Crystal record: Mg5Tb5Gd4Au4 (P4/mmm)

The starting structure is that of Mg5Tb9Ni4 (P4/mmm), with the Tb on one of its sites replaced by Gd, and Ni replaced by Au.

Method
VASP relaxed the atoms and the lattice in PBE+U, with PBE PAW potentials (Mg, Gd, Tb_3, Au), a 520 eV cutoff, Gaussian smearing of 0.1 eV, U = 6 eV on Gd f and 3×3×7 k-points along the computed cell's own vectors. The spins are collinear and spin–orbit coupling is left out, so no moment has an orbital part. An atom's moment is the part within a sphere round it, so the atoms' moments needn't add up to the cell's. In a test, a search of spin orders like the one below ended with antiparallel spins for three in four known antiferromagnets, and with parallel ones for seven in eight ferromagnets.

Computing times, on virtual CPUs of a shared server
Method | k-points | Work | Runs | Total CPU time
PBE+U (VASP) | 3×3×7 | 1 cell of 18 atoms, relaxed | 4 | 12 h
A total includes any relaxation, mostly from another method's geometry, and further runs for band edges, spin states, other properties or references, whose cells and meshes can differ.

The 4f electrons of Tb are frozen in the core, as in Tb³⁺, so no computed moment includes theirs. By Hund's rules the free ion has 9 μB, from spin and orbit together, and a crystal's field can lower that. The PBE+U formation energy is against the pure elements, each relaxed by the same method, and has no fitted corrections. In a test on known compounds, such values lay typically 0.05 eV per atom from measured enthalpies, and over 0.18 in one case of ten. It doesn't show whether the crystal is stable against other compounds.

Structure
The crystal is tetragonal, P4/mmm (No. 123), with a = 11.140 Å, c = 3.863 Å. These and the sites are of the conventional cell, and the computed one has 18 atoms.

Element | Site | Position | Spin moment in PBE+U, without the 4f electrons of Tb (μB)
Mg | 4l | 0, 0.3483, 0 | 0.00
Mg | 1a | 0, 0, 0 | 0.01
Gd | 4o | 0.2031, 1/2, 1/2 | 6.98
Tb | 4k | 0.1666, 0.1666, 1/2 | 0.04
Tb | 1c | 1/2, 1/2, 0 | 0.09
Au | 4j | 0.3056, 0.3056, 0 | 0.01

Results
Net spin moment of the 18-atom cell, without the 4f electrons of Tb: PBE+U gives 30.37 μB
Formation energy: PBE+U gives −0.441 eV/atom
Volume: PBE+U gives 26.63 Å³ per atom

In PBE+U the state given has parallel spins, and no gap or one of under 0.1 eV. Its spins started with sizes of 7 μB on Gd. The crystal was first relaxed from a start with parallel spins, and two other patterns of signs were then tried at that geometry. The first state is the one given. The nearest other had antiparallel spins that don't cancel, with a net moment of 15.30 μB for this cell, and lay 6 meV per atom of Gd above it. So small a difference leaves the true order open. The relaxation kept the symmetry of the atoms and their starting spins. Any distortions of under 0.02 Å were then averaged out.